Relaxed structures: KZnF3

In KZnF3, a fraction x of the Zn atoms was replaced by Mg. Every composition used one cell of 10 atoms with 2 of these sites, and the atoms and the lattice relaxed.

KZnF3 (Pm-3m), relaxed in WC (SIESTA):
{"group": "Pm-3m", "cell": {"a": 4.062}, "sites": [["F", "3c", 0, 0.5, 0.5], ["K", "1a", 0, 0, 0], ["Zn", "1b", 0.5, 0.5, 0.5]]}

K2MgZnF6 (Fm-3m), relaxed in PBEsol (VASP):
{"group": "Fm-3m", "cell": {"a": 8.042}, "sites": [["F", "24e", 0, 0, 0.2469], ["K", "8c", 0.25, 0.25, 0.25], ["Mg", "4a", 0, 0, 0], ["Zn", "4b", 0, 0, 0.5]]}

K2MgZnF6 (Fm-3m), relaxed in LDA (Quantum ESPRESSO):
{"group": "Fm-3m", "cell": {"a": 7.882}, "sites": [["F", "24e", 0, 0, 0.2471], ["K", "8c", 0.25, 0.25, 0.25], ["Mg", "4a", 0, 0, 0], ["Zn", "4b", 0, 0, 0.5]]}

K2MgZnF6 (Fm-3m), relaxed in WC (SIESTA):
{"group": "Fm-3m", "cell": {"a": 8.075}, "sites": [["F", "24e", 0, 0, 0.2478], ["K", "8c", 0.25, 0.25, 0.25], ["Mg", "4a", 0, 0, 0], ["Zn", "4b", 0, 0, 0.5]]}

KMgF3 (Pm-3m), relaxed in WC (SIESTA):
{"group": "Pm-3m", "cell": {"a": 4.014}, "sites": [["F", "3c", 0, 0.5, 0.5], ["K", "1a", 0, 0, 0], ["Mg", "1b", 0.5, 0.5, 0.5]]}
